Relaxed structures: BaCaAu2

Films of BaCaAu2 with (110) faces were cut to different thicknesses. Each has the bulk's composition, and bare surfaces. Indices refer to the conventional cell of the ordered crystal (P4/mmm). The in-plane lattice was held at the bulk's, and all atoms relaxed.

BaCaAu2 (P4/mmm), relaxed in PBEsol:
{"group": "P4/mmm", "cell": {"a": 3.749, "c": 7.442}, "sites": [["Au", "2h", 0.5, 0.5, 0.2906], ["Ba", "1a", 0, 0, 0], ["Ca", "1b", 0, 0, 0.5]]}

BaCaAu2 (P4/mmm), relaxed in r2SCAN+D4:
{"group": "P4/mmm", "cell": {"a": 3.787, "c": 7.521}, "sites": [["Au", "2h", 0.5, 0.5, 0.2918], ["Ba", "1a", 0, 0, 0], ["Ca", "1b", 0, 0, 0.5]]}

The (110) surface of BaCaAu2 (P4/mmm), 5.3 Å film, relaxed in r2SCAN:
8
Lattice="7.5519 0 0 0 5.3807 0 0 0 15.6608" pbc="T T F"
Ba 0 2.69 6.309
Ca 3.776 2.69 6.449
Au 2.161 0 6.818
Au 5.39 0 6.818
Au 2.161 2.69 8.843
Au 5.39 2.69 8.843
Ca 3.776 0 9.212
Ba 0 0 9.352

The (110) surface of BaCaAu2 (P4/mmm), 5.3 Å film, relaxed in PBEsol:
8
Lattice="7.4423 0 0 0 5.3028 0 0 0 15.6608" pbc="T T F"
Ba 0 2.651 6.331
Ca 3.721 2.651 6.41
Au 2.137 0 6.874
Au 5.305 0 6.874
Au 2.137 2.651 8.787
Au 5.305 2.651 8.787
Ba 0 0 9.33
Ca 3.721 0 9.251

The (110) surface of BaCaAu2 (P4/mmm), 5.3 Å film, relaxed in r2SCAN+D4:
8
Lattice="7.5203 0 0 0 5.3563 0 0 0 15.6608" pbc="T T F"
Ba 0 2.678 6.3
Ca 3.76 2.678 6.44
Au 2.153 0 6.822
Au 5.367 0 6.822
Au 2.153 2.678 8.839
Au 5.367 2.678 8.839
Ca 3.76 0 9.22
Ba 0 0 9.361

The (110) surface of BaCaAu2 (P4/mmm), 8.0 Å film, relaxed in r2SCAN:
12
Lattice="7.5519 0 0 0 5.3807 0 0 0 18.3217" pbc="T T F"
Ba 0 2.69 6.245
Au 2.252 0 6.594
Au 5.3 0 6.594
Ca 3.776 2.69 6.678
Ba 0 0 9.161
Ca 3.776 0 9.161
Au 2.05 2.69 9.161
Au 5.502 2.69 9.161
Ca 3.776 2.69 11.644
Au 2.252 0 11.727
Au 5.3 0 11.727
Ba 0 2.69 12.077

The (110) surface of BaCaAu2 (P4/mmm), 8.0 Å film, relaxed in PBEsol:
12
Lattice="7.4423 0 0 0 5.3028 0 0 0 18.3217" pbc="T T F"
Ba 0 2.651 6.314
Au 2.206 0 6.644
Au 5.236 0 6.644
Ca 3.721 2.651 6.672
Ba 0 0 9.161
Ca 3.721 0 9.161
Au 2.026 2.651 9.161
Au 5.417 2.651 9.161
Ca 3.721 2.651 11.65
Au 2.206 0 11.677
Au 5.236 0 11.677
Ba 0 2.651 12.007

The (110) surface of BaCaAu2 (P4/mmm), 8.0 Å film, relaxed in r2SCAN+D4:
12
Lattice="7.5203 0 0 0 5.3563 0 0 0 18.3217" pbc="T T F"
Ba 0 2.678 6.242
Au 2.233 0 6.604
Au 5.288 0 6.604
Ca 3.76 2.678 6.678
Ba 0 0 9.161
Ca 3.76 0 9.161
Au 2.039 2.678 9.161
Au 5.481 2.678 9.161
Ca 3.76 2.678 11.644
Au 2.233 0 11.717
Au 5.288 0 11.717
Ba 0 2.678 12.079

The (110) surface of BaCaAu2 (P4/mmm), 10.6 Å film, relaxed in r2SCAN:
16
Lattice="7.5519 0 0 0 5.3807 0 0 0 20.9825" pbc="T T F"
Ba 0 2.69 6.21
Ca 3.776 2.69 6.531
Au 2.255 0 6.643
Au 5.297 0 6.643
Au 2.143 2.69 9.018
Au 5.409 2.69 9.018
Ba 0 0 9.121
Ca 3.776 0 9.248
Ca 3.776 2.69 11.734
Ba 0 2.69 11.862
Au 2.143 0 11.964
Au 5.409 0 11.964
Au 2.255 2.69 14.339
Au 5.297 2.69 14.339
Ca 3.776 0 14.452
Ba 0 0 14.772

The (110) surface of BaCaAu2 (P4/mmm), 10.6 Å film, relaxed in PBEsol:
16
Lattice="7.4423 0 0 0 5.3028 0 0 0 20.9825" pbc="T T F"
Ba 0 2.651 6.307
Ca 3.721 2.651 6.493
Au 2.213 0 6.745
Au 5.229 0 6.745
Au 2.121 2.651 8.966
Au 5.322 2.651 8.966
Ba 0 0 9.184
Ca 3.721 0 9.289
Ca 3.721 2.651 11.693
Ba 0 2.651 11.799
Au 2.121 0 12.016
Au 5.322 0 12.016
Au 2.213 2.651 14.237
Au 5.229 2.651 14.237
Ca 3.721 0 14.489
Ba 0 0 14.675

The (110) surface of BaCaAu2 (P4/mmm), 10.6 Å film, relaxed in r2SCAN+D4:
16
Lattice="7.5203 0 0 0 5.3563 0 0 0 20.9825" pbc="T T F"
Ba 0 2.678 6.211
Ca 3.76 2.678 6.536
Au 2.238 0 6.66
Au 5.283 0 6.66
Au 2.13 2.678 9.024
Au 5.39 2.678 9.024
Ba 0 0 9.13
Ca 3.76 0 9.256
Ca 3.76 2.678 11.727
Ba 0 2.678 11.852
Au 2.13 0 11.959
Au 5.39 0 11.959
Au 2.238 2.678 14.323
Au 5.283 2.678 14.323
Ca 3.76 0 14.447
Ba 0 0 14.772
